Relaxed structures: NiSnSb

In NiSnSb, one Sb atom in 8 was replaced by Pb or Bi. All runs used one cell of 24 atoms, in which the atoms and the lattice relaxed.

NiSnSb (R-3m), relaxed in SOGGA (VASP):
{"group": "R-3m", "cell": {"a": 4.459, "c": 21.07}, "sites": [["Ni", "6c", 0, 0, 0.2493], ["Sb", "6c", 0, 0, 0.1221], ["Sn", "6c", 0, 0, 0.3747]]}

NiSnSb (R-3m), relaxed in r2SCAN (our DFT code):
{"group": "R-3m", "cell": {"a": 4.477, "c": 21.582}, "sites": [["Ni", "6c", 0, 0, 0.2502], ["Sb", "6c", 0, 0, 0.1221], ["Sn", "6c", 0, 0, 0.374]]}

NiSnSb (R-3m), relaxed in HSE06 (our DFT code):
{"group": "R-3m", "cell": {"a": 4.492, "c": 21.241}, "sites": [["Ni", "6c", 0, 0, 0.2499], ["Sb", "6c", 0, 0, 0.122], ["Sn", "6c", 0, 0, 0.3747]]}

NiSnSb (R-3m), relaxed in HISS (our DFT code):
{"group": "R-3m", "cell": {"a": 4.461, "c": 21.211}, "sites": [["Ni", "6c", 0, 0, 0.2502], ["Sb", "6c", 0, 0, 0.1219], ["Sn", "6c", 0, 0, 0.3746]]}

Pb substituting for Sb in NiSnSb (R-3m), 1 in 8, relaxed in PBEsol (our DFT code):
{"group": "R3m", "cell": {"a": 8.852, "c": 21.798}, "sites": [["Ni", "3a", 0, 0, 0.2497], ["Ni", "3a", 0, 0, 0.7469], ["Ni", "9b", 0.0103, 0.5051, 0.2513], ["Ni", "9b", 0.1677, 0.3353, 0.0832], ["Pb", "3a", 0, 0, 0.8771], ["Sb", "3a", 0, 0, 0.1225], ["Sb", "9b", 0.1669, 0.3337, 0.2106], ["Sb", "9b", 0.167, 0.3339, 0.4563], ["Sn", "3a", 0, 0, 0.3727], ["Sn", "3a", 0, 0, 0.6269], ["Sn", "9b", 0.0002, 0.5001, 0.6266], ["Sn", "9b", 0.1668, 0.3337, 0.7068]]}

Pb substituting for Sb in NiSnSb (R-3m), 1 in 8, relaxed in SOGGA (VASP):
{"group": "R3m", "cell": {"a": 8.852, "c": 21.48}, "sites": [["Ni", "3a", 0, 0, 0.2495], ["Ni", "3a", 0, 0, 0.7473], ["Ni", "9b", 0.01, 0.505, 0.2508], ["Ni", "9b", 0.1675, 0.335, 0.0837], ["Pb", "3a", 0, 0, 0.8775], ["Sb", "3a", 0, 0, 0.1223], ["Sb", "9b", 0.1668, 0.3336, 0.2108], ["Sb", "9b", 0.1671, 0.3342, 0.4562], ["Sn", "3a", 0, 0, 0.3733], ["Sn", "3a", 0, 0, 0.6263], ["Sn", "9b", 0.0002, 0.5001, 0.6262], ["Sn", "9b", 0.1668, 0.3335, 0.7071]]}

Pb substituting for Sb in NiSnSb (R-3m), 1 in 8, relaxed in HSE06 (our DFT code):
{"group": "R3m", "cell": {"a": 8.862, "c": 21.917}, "sites": [["Ni", "3a", 0, 0, 0.2504], ["Ni", "3a", 0, 0, 0.746], ["Ni", "9b", 0.0102, 0.5051, 0.2523], ["Ni", "9b", 0.1683, 0.3366, 0.0824], ["Pb", "3a", 0, 0, 0.8769], ["Sb", "3a", 0, 0, 0.1219], ["Sb", "9b", 0.1671, 0.3342, 0.456], ["Sb", "9b", 0.1671, 0.3343, 0.211], ["Sn", "3a", 0, 0, 0.3725], ["Sn", "3a", 0, 0, 0.627], ["Sn", "9b", 0.1667, 0.3334, 0.9598], ["Sn", "9b", 0.167, 0.334, 0.7068]]}

Pb substituting for Sb in NiSnSb (R-3m), 1 in 8, relaxed in HISS (our DFT code):
{"group": "R3m", "cell": {"a": 8.831, "c": 21.75}, "sites": [["Ni", "3a", 0, 0, 0.2505], ["Ni", "3a", 0, 0, 0.7457], ["Ni", "9b", 0.0102, 0.5051, 0.2524], ["Ni", "9b", 0.1684, 0.3369, 0.0824], ["Pb", "3a", 0, 0, 0.8772], ["Sb", "3a", 0, 0, 0.1213], ["Sb", "9b", 0.1671, 0.3342, 0.2113], ["Sb", "9b", 0.1673, 0.3345, 0.4559], ["Sn", "3a", 0, 0, 0.3727], ["Sn", "3a", 0, 0, 0.6266], ["Sn", "9b", 0.1668, 0.3337, 0.9598], ["Sn", "9b", 0.1669, 0.3338, 0.7069]]}

Bi substituting for Sb in NiSnSb (R-3m), 1 in 8, relaxed in PBEsol (our DFT code):
{"group": "R3m", "cell": {"a": 8.948, "c": 21.392}, "sites": [["Bi", "3a", 0, 0, 0.8777], ["Ni", "3a", 0, 0, 0.2501], ["Ni", "3a", 0, 0, 0.7473], ["Ni", "9b", 0.0091, 0.5045, 0.2504], ["Ni", "9b", 0.1668, 0.3336, 0.0838], ["Sb", "3a", 0, 0, 0.1222], ["Sb", "9b", 0.0001, 0.5, 0.8778], ["Sb", "9b", 0.0011, 0.5006, 0.1219], ["Sn", "3a", 0, 0, 0.3745], ["Sn", "3a", 0, 0, 0.6253], ["Sn", "9b", 0.0002, 0.5001, 0.3743], ["Sn", "9b", 0.1676, 0.3352, 0.9595]]}

Bi substituting for Sb in NiSnSb (R-3m), 1 in 8, relaxed in SOGGA (VASP):
{"group": "R3m", "cell": {"a": 8.912, "c": 21.268}, "sites": [["Bi", "3a", 0, 0, 0.8776], ["Ni", "3a", 0, 0, 0.25], ["Ni", "3a", 0, 0, 0.7474], ["Ni", "9b", 0.0088, 0.5044, 0.2502], ["Ni", "9b", 0.1668, 0.3336, 0.084], ["Sb", "3a", 0, 0, 0.1223], ["Sb", "9b", 0.0001, 0.5, 0.8777], ["Sb", "9b", 0.0011, 0.5006, 0.122], ["Sn", "3a", 0, 0, 0.3745], ["Sn", "3a", 0, 0, 0.6253], ["Sn", "9b", 0.0001, 0.5001, 0.3743], ["Sn", "9b", 0.1676, 0.3351, 0.9595]]}

Bi substituting for Sb in NiSnSb (R-3m), 1 in 8, relaxed in r2SCAN (our DFT code):
{"group": "R3m", "cell": {"a": 8.783, "c": 22.665}, "sites": [["Bi", "3a", 0, 0, 0.1241], ["Ni", "3a", 0, 0, 0.2542], ["Ni", "3a", 0, 0, 0.7477], ["Ni", "9b", 0.0005, 0.5002, 0.2534], ["Ni", "9b", 0.1706, 0.3412, 0.0787], ["Sb", "3a", 0, 0, 0.8776], ["Sb", "9b", 0.0012, 0.5006, 0.1215], ["Sb", "9b", 0.168, 0.336, 0.2122], ["Sn", "3a", 0, 0, 0.3715], ["Sn", "3a", 0, 0, 0.6287], ["Sn", "9b", 0.0001, 0.5001, 0.3726], ["Sn", "9b", 0.0005, 0.5002, 0.6271]]}

Bi substituting for Sb in NiSnSb (R-3m), 1 in 8, relaxed in HSE06 (our DFT code):
{"group": "R3m", "cell": {"a": 8.971, "c": 21.473}, "sites": [["Bi", "3a", 0, 0, 0.8777], ["Ni", "3a", 0, 0, 0.2508], ["Ni", "3a", 0, 0, 0.7467], ["Ni", "9b", 0.0089, 0.5044, 0.251], ["Ni", "9b", 0.1669, 0.3338, 0.0832], ["Sb", "3a", 0, 0, 0.1219], ["Sb", "9b", 0.001, 0.5005, 0.1218], ["Sb", "9b", 0.1667, 0.3333, 0.2113], ["Sn", "3a", 0, 0, 0.3745], ["Sn", "3a", 0, 0, 0.6253], ["Sn", "9b", 0.0002, 0.5001, 0.3743], ["Sn", "9b", 0.1676, 0.3352, 0.9595]]}

Bi substituting for Sb in NiSnSb (R-3m), 1 in 8, relaxed in HISS (our DFT code):
{"group": "R3m", "cell": {"a": 8.911, "c": 21.425}, "sites": [["Bi", "3a", 0, 0, 0.8776], ["Ni", "3a", 0, 0, 0.2513], ["Ni", "3a", 0, 0, 0.7465], ["Ni", "9b", 0.0087, 0.5044, 0.2512], ["Ni", "9b", 0.1671, 0.3343, 0.0829], ["Sb", "3a", 0, 0, 0.1216], ["Sb", "9b", 0.0003, 0.5001, 0.8781], ["Sb", "9b", 0.0014, 0.5007, 0.1217], ["Sn", "3a", 0, 0, 0.3742], ["Sn", "3a", 0, 0, 0.6253], ["Sn", "9b", 0.0004, 0.5002, 0.3742], ["Sn", "9b", 0.1675, 0.3349, 0.9597]]}
